Ta3NbSn8 (P422)

Ta3NbSn8 was derived from TaSn2 (I4/mcm) by replacing 25% of the Ta by Nb in an ordered pattern.

The geometry is from r2SCAN (500 eV cutoff) under symmetry constraints. Values from the hybrid HSE06, PBEsol and the machine-learned potential PET-OMat-S follow a separate relaxation.

Computing times, on virtual CPUs of a shared AMD EPYC server
Method | k-points | One run
r2SCAN | 5×4×4 | 72 s on 1 CPU
PBEsol | 5×4×4 | 41 s on 1 CPU
r2SCAN+rVV10 | 5×4×4 | 58 s on 1 CPU
HSE06 | 5×4×4 | 96 s on 4 CPUs
PET-OMat-S | n/a | under 1 s on 1 CPU
One run is the wall time to compute the 12-atom cell from scratch, at fixed geometry with those k-points, plus any analysis of its bands, orbitals and charges, which differs between methods.

r2SCAN: This metal's shear constants change too much with the k-mesh or smearing to give. HSE06 tends to make a metal's bands too wide and its moments too large, so a GGA is often nearer to measurement. The density of states is a broadened average over interpolated bands, and can be 20% or more from the value at the Fermi level itself.

Property | r2SCAN | HSE06 | PBEsol | PET-OMat-S
Formation energy (eV/atom) | 0.010 | −0.050 | −0.093 | −0.026
Volume per atom (Å³) | 22.34 | 22.13 | 21.82 | 22.88
Bulk modulus (GPa) | 108 | 113 | 112 | 85
Density of states within 0.4 eV of E_F (states/eV per atom) | 0.52 | 0.44 | 0.58 | n/a

It has no band gap in r2SCAN, and the states at the Fermi level are mainly Sn p and Ta d. It has none in HSE06 either.

At 0 K, PBEsol finds no imaginary vibration at the zone centre.

data_Ta3NbSn8
_symmetry_space_group_name_H-M 'P422'
_symmetry_Int_Tables_number 89
_cell_length_a 6.945
_cell_length_b 6.945
_cell_length_c 5.558
_cell_angle_alpha 90
_cell_angle_beta 90
_cell_angle_gamma 90
loop_
_atom_site_label
_atom_site_fract_x
_atom_site_fract_y
_atom_site_fract_z
Sn1 0.1599 0.3402 0.2511
Nb1 0 0 0
Ta1 0.5 0.5 0.5
Ta2 0 0 0.5
Ta3 0.5 0.5 0